Relaxed structures: Ti3Mo3Al2C4

Hydrostatic pressure was applied to Ti3Mo3Al2C4. The atoms and the lattice relaxed at each pressure.

Ti3Mo3Al2C4 (P3m1), at 2.5 GPa, relaxed in r2SCAN (VASP):
{"group": "P3m1", "cell": {"a": 3.019, "c": 18.585}, "sites": [["Al", "1a", 0, 0, 0.247], ["Al", "1a", 0, 0, 0.7511], ["C", "1b", "1/3", "2/3", 0.0688], ["C", "1b", "1/3", "2/3", 0.4282], ["C", "1c", "2/3", "1/3", 0.5696], ["C", "1c", "2/3", "1/3", 0.9312], ["Mo", "1a", 0, 0, 0.4963], ["Mo", "1b", "1/3", "2/3", 0.6346], ["Mo", "1c", "2/3", "1/3", 0.1317], ["Ti", "1a", 0, 0, 0.0019], ["Ti", "1b", "1/3", "2/3", 0.8715], ["Ti", "1c", "2/3", "1/3", 0.3682]]}

Ti3Mo3Al2C4 (P3m1), at 2.5 GPa, relaxed in PBEsol (VASP):
{"group": "P3m1", "cell": {"a": 3.0, "c": 18.473}, "sites": [["Al", "1a", 0, 0, 0.2472], ["Al", "1a", 0, 0, 0.7516], ["C", "1b", "1/3", "2/3", 0.0685], ["C", "1b", "1/3", "2/3", 0.4283], ["C", "1c", "2/3", "1/3", 0.5694], ["C", "1c", "2/3", "1/3", 0.9315], ["Mo", "1a", 0, 0, 0.4963], ["Mo", "1b", "1/3", "2/3", 0.6342], ["Mo", "1c", "2/3", "1/3", 0.1312], ["Ti", "1a", 0, 0, 0.0017], ["Ti", "1b", "1/3", "2/3", 0.8719], ["Ti", "1c", "2/3", "1/3", 0.3683]]}

Ti3Mo3Al2C4 (P3m1), at 5 GPa, relaxed in r2SCAN (VASP):
{"group": "P3m1", "cell": {"a": 3.008, "c": 18.509}, "sites": [["Al", "1a", 0, 0, 0.2472], ["Al", "1a", 0, 0, 0.7514], ["C", "1b", "1/3", "2/3", 0.0688], ["C", "1b", "1/3", "2/3", 0.4279], ["C", "1c", "2/3", "1/3", 0.5697], ["C", "1c", "2/3", "1/3", 0.9311], ["Mo", "1a", 0, 0, 0.4962], ["Mo", "1b", "1/3", "2/3", 0.6351], ["Mo", "1c", "2/3", "1/3", 0.1321], ["Ti", "1a", 0, 0, 0.0018], ["Ti", "1b", "1/3", "2/3", 0.8711], ["Ti", "1c", "2/3", "1/3", 0.3677]]}

Ti3Mo3Al2C4 (P3m1), at 5 GPa, relaxed in PBEsol (VASP):
{"group": "P3m1", "cell": {"a": 2.989, "c": 18.398}, "sites": [["Al", "1a", 0, 0, 0.2474], ["Al", "1a", 0, 0, 0.7518], ["C", "1b", "1/3", "2/3", 0.0685], ["C", "1b", "1/3", "2/3", 0.428], ["C", "1c", "2/3", "1/3", 0.5695], ["C", "1c", "2/3", "1/3", 0.9314], ["Mo", "1a", 0, 0, 0.4962], ["Mo", "1b", "1/3", "2/3", 0.6346], ["Mo", "1c", "2/3", "1/3", 0.1315], ["Ti", "1a", 0, 0, 0.0016], ["Ti", "1b", "1/3", "2/3", 0.8715], ["Ti", "1c", "2/3", "1/3", 0.3679]]}

Ti3Mo3Al2C4 (P3m1), at 7.5 GPa, relaxed in r2SCAN (VASP):
{"group": "P3m1", "cell": {"a": 2.998, "c": 18.437}, "sites": [["Al", "1a", 0, 0, 0.2473], ["Al", "1a", 0, 0, 0.7516], ["C", "1b", "1/3", "2/3", 0.0688], ["C", "1b", "1/3", "2/3", 0.4276], ["C", "1c", "2/3", "1/3", 0.5698], ["C", "1c", "2/3", "1/3", 0.931], ["Mo", "1a", 0, 0, 0.4962], ["Mo", "1b", "1/3", "2/3", 0.6355], ["Mo", "1c", "2/3", "1/3", 0.1324], ["Ti", "1a", 0, 0, 0.0017], ["Ti", "1b", "1/3", "2/3", 0.8708], ["Ti", "1c", "2/3", "1/3", 0.3673]]}

Ti3Mo3Al2C4 (P3m1), at 7.5 GPa, relaxed in PBEsol (VASP):
{"group": "P3m1", "cell": {"a": 2.979, "c": 18.326}, "sites": [["Al", "1a", 0, 0, 0.2475], ["Al", "1a", 0, 0, 0.752], ["C", "1b", "1/3", "2/3", 0.0686], ["C", "1b", "1/3", "2/3", 0.4277], ["C", "1c", "2/3", "1/3", 0.5696], ["C", "1c", "2/3", "1/3", 0.9313], ["Mo", "1a", 0, 0, 0.4962], ["Mo", "1b", "1/3", "2/3", 0.6351], ["Mo", "1c", "2/3", "1/3", 0.1319], ["Ti", "1a", 0, 0, 0.0015], ["Ti", "1b", "1/3", "2/3", 0.8711], ["Ti", "1c", "2/3", "1/3", 0.3675]]}

Ti3Mo3Al2C4 (P3m1), at 10 GPa, relaxed in r2SCAN (VASP):
{"group": "P3m1", "cell": {"a": 2.988, "c": 18.369}, "sites": [["Al", "1a", 0, 0, 0.2475], ["Al", "1a", 0, 0, 0.7518], ["C", "1b", "1/3", "2/3", 0.0688], ["C", "1b", "1/3", "2/3", 0.4274], ["C", "1c", "2/3", "1/3", 0.5698], ["C", "1c", "2/3", "1/3", 0.931], ["Mo", "1a", 0, 0, 0.4961], ["Mo", "1b", "1/3", "2/3", 0.6358], ["Mo", "1c", "2/3", "1/3", 0.1327], ["Ti", "1a", 0, 0, 0.0017], ["Ti", "1b", "1/3", "2/3", 0.8704], ["Ti", "1c", "2/3", "1/3", 0.367]]}

Ti3Mo3Al2C4 (P3m1), at 10 GPa, relaxed in PBEsol (VASP):
{"group": "P3m1", "cell": {"a": 2.969, "c": 18.258}, "sites": [["Al", "1a", 0, 0, 0.2477], ["Al", "1a", 0, 0, 0.7522], ["C", "1b", "1/3", "2/3", 0.0686], ["C", "1b", "1/3", "2/3", 0.4275], ["C", "1c", "2/3", "1/3", 0.5697], ["C", "1c", "2/3", "1/3", 0.9312], ["Mo", "1a", 0, 0, 0.4961], ["Mo", "1b", "1/3", "2/3", 0.6354], ["Mo", "1c", "2/3", "1/3", 0.1322], ["Ti", "1a", 0, 0, 0.0015], ["Ti", "1b", "1/3", "2/3", 0.8708], ["Ti", "1c", "2/3", "1/3", 0.3671]]}
